Orthorhombic WTa3Si4 from first principles

This crystal was modelled from WTi3Si4 (Pmm2; itself made from TiSi by substitution) by replacing Ti by Ta.

Method
PBE: plane-wave DFT (VASP), gave the structure
PET-MAD-S 1.6: machine-learned potential, relaxed for itself

Computing times, on virtual CPUs of a shared server
Method | k-points | One run
PBE (VASP) | 13×5×8 | 4.1 min on 1 CPU
LAK (VASP) | 13×5×8 | 4.7 min on 2 CPUs
PET-MAD-S 1.6 | n/a | under 1 s on 1 CPU
One run is the wall time to compute the 8-atom cell from scratch, at fixed geometry with those k-points, plus any analysis of its bands, orbitals and charges, which differs between methods.

The density of states is a broadened average over interpolated bands, and can be 20% or more from the value at the Fermi level itself.

Structure
The crystal is orthorhombic (Pmm2). Its primitive cell in JSON:
{"lattice_angstrom": [[0.0, 0.0, -3.1596], [0.0, 7.7922, 0.0], [5.1378, 0.0, 0.0]], "species": ["Si", "Si", "Si", "Si", "Ta", "Ta", "Ta", "W"], "fractional": [[0.0, 0.7428, 0.6245], [0.0, 0.2572, 0.6245], [0.5, 0.2513, 0.1333], [0.5, 0.7487, 0.1333], [0.0, 0.5, 0.9722], [0.5, 0.0, 0.4742], [0.0, 0.0, 0.9716], [0.5, 0.5, 0.4723]]}

Properties
Property | Method and value
Formation energy (eV/atom) | PBE gives −0.212, PET-MAD-S 1.6 gives −0.195
Volume per atom (Å³) | PBE gives 15.81, PET-MAD-S 1.6 gives 15.29
Bulk modulus (GPa) | PET-MAD-S 1.6 gives 185
Density of states at E_F (states/eV per atom) | PBE gives 0.45

It has no band gap in PBE, and the states at the Fermi level are mainly Ta d and W d.

Stability
At 0 K, PET-MAD-S 1.6 finds no imaginary vibration in a supercell of 64 atoms.